Relaxed structures: Ta5NbN6

One point defect at a time was put into Ta5NbN6: Ta vacancy (site 3 of 4); Ta vacancy (site 4 of 4). The perfect cell has 24 atoms. Its lattice was held, and the atoms relaxed.

A neutral Ta vacancy (site 3 of 4) in Ta5NbN6 (Cm), 24-atom cell, relaxed in PBEsol:
23
Lattice="0 -5.7927 0 5.1807 2.8964 -0.0005 -0.0009 2.8964 8.9746" pbc="T T T"
N 0.571 -4.397 0.057
N 0.571 -1.396 0.057
Ta 0.052 -2.896 1.43
Ta 0.026 0 1.528
N 3.634 -1.425 1.739
N 3.634 1.425 1.739
N 1.041 -1.452 2.736
N 1.041 1.452 2.736
Nb 2.623 -2.896 2.99
Ta 2.621 0 2.992
Ta 0.027 -4.325 4.494
Ta 0.027 -1.468 4.494
N 3.174 -1.448 4.5
N 3.174 1.448 4.5
Ta 2.466 0 5.976
Ta 2.631 2.896 6.02
N 1.023 -1.519 6.211
N 1.023 1.519 6.211
N 3.482 -1.349 7.202
N 3.482 1.349 7.202
Nb 5.16 0 7.474
Ta 2.566 1.485 8.962
Ta 2.566 4.308 8.962

A neutral Ta vacancy (site 4 of 4) in Ta5NbN6 (Cm), 24-atom cell, relaxed in PBEsol:
23
Lattice="0 -5.7927 0 5.1807 2.8964 -0.0005 -0.0009 2.8964 8.9746" pbc="T T T"
N 0.584 -4.342 0.001
N 0.584 -1.451 0.001
Ta 0.037 -2.896 1.499
Ta 0.026 0 1.492
N 3.641 -1.455 1.745
N 3.641 1.455 1.745
N 1.031 -1.452 2.744
N 1.031 1.452 2.744
Ta 2.62 0 2.95
Nb 2.632 -2.896 3.063
N 3.161 -1.375 4.439
N 3.161 1.375 4.439
Ta 5.155 -1.415 4.502
Ta 5.155 1.415 4.502
Ta 2.573 0 5.993
N 0.901 -1.333 6.258
N 0.901 1.333 6.258
N 3.608 -1.379 7.237
N 3.608 1.379 7.237
Nb 0.052 -2.896 7.446
Ta 5.052 2.896 7.488
Ta 2.619 -1.433 8.965
Ta 2.619 1.433 8.965
